Relaxed structures: NbRu

In NbRu, every Ru atom was replaced by Rh, W or Ir. Each began in the structure of NbRu, and the atoms and the lattice relaxed within its symmetry.

NbRu (P4/mmm), unstable to distortion according to a learned potential, relaxed in PBE (GPAW):
{"group": "P4/mmm", "cell": {"a": 3.06, "c": 3.401}, "sites": [["Nb", "1a", 0, 0, 0], ["Ru", "1d", 0.5, 0.5, 0.5]]}

NbW (P4/mmm), held on the lattice of NbRu, relaxed in PBE (GPAW):
{"group": "P4/mmm", "cell": {"a": 3.06, "c": 3.401}, "sites": [["Nb", "1a", 0, 0, 0], ["W", "1d", 0.5, 0.5, 0.5]]}
